Computed properties of Co3RhAs4 (Pm)

This crystal was derived from RhAs (Pnma) by replacing 75% of the Rh by Co in an ordered pattern.

The geometry is from r2SCAN (500 eV cutoff) under symmetry constraints. Values from PBEsol and the machine-learned potential PET-OMat-S follow a separate relaxation.

Computing times, on virtual CPUs of a shared AMD EPYC server
Method | k-points | One run
r2SCAN | 7×11×7 | 3 min on 1 CPU
PBEsol | 7×11×7 | 2.2 min on 1 CPU
r2SCAN+rVV10 | 7×11×7 | 1.7 min on 1 CPU
PET-OMat-S | n/a | 1.6 s on 1 CPU
PBEsol+DMFT (w2dynamics) | 10×6×6 | not given
One run is the wall time to compute the 8-atom cell from scratch, at fixed geometry with those k-points, plus any analysis of its bands, orbitals and charges, which differs between methods. DMFT's k-points and times are for primitive cells, which can have fewer atoms, and one run covers its bands and all the iterations of its loop.

The properties listed below are for a state with no moment on Co. The density of states is a broadened average over interpolated bands, and can be 20% or more from the value at the Fermi level itself.

The crystal is monoclinic (Pm). Its primitive cell in POSCAR format:
Co3RhAs4
1.0
5.3825 0 0.0122
0 3.4817 0
0.0131 0 5.8782
As Co Rh
4 3 1
Direct
0.6973 0.25 0.1001
0.3149 0.75 0.9193
0.7891 0.75 0.576
0.2054 0.25 0.407
0.4965 0.25 0.6923
0.4971 0.75 0.2992
0.0022 0.75 0.2022
0.9976 0.25 0.8039

Formation energy (eV/atom): r2SCAN gives −0.265, PBEsol gives −0.383, PET-OMat-S gives −0.319
Volume per atom (Å³): r2SCAN gives 13.77, PBEsol gives 13.49, PET-OMat-S gives 14.11
Bulk modulus (GPa): PBEsol gives 179, PET-OMat-S gives 153
Density of states within 0.4 eV of E_F (states/eV per atom): r2SCAN gives 0.53, PBEsol gives 0.55
Shear modulus (GPa): PBEsol gives 82, PET-OMat-S gives 70
Debye temperature from elasticity (K): PBEsol gives 423, PET-OMat-S gives 394

It has no band gap in r2SCAN, and the states at the Fermi level are mainly Co d. Dynamical mean-field theory (PBEsol+DMFT in w2dynamics; U = 7.3 eV and J = 0.88 eV on Co d; U = 4.5 eV and J = 0.67 eV on Rh d; a static U of 2 eV on As p) describes the paramagnet at 600 K. Such results depend on U and J, and some true Mott insulators stay metals. The paramagnet is a Fermi liquid. It has a mass enhancement of 1.3 and no large unscreened d moment.

At 0 K, r2SCAN finds no imaginary vibration at the zone centre. Its r2SCAN energy of mixing from RhAs and CoAs in the Pnma structure is +18 meV/atom.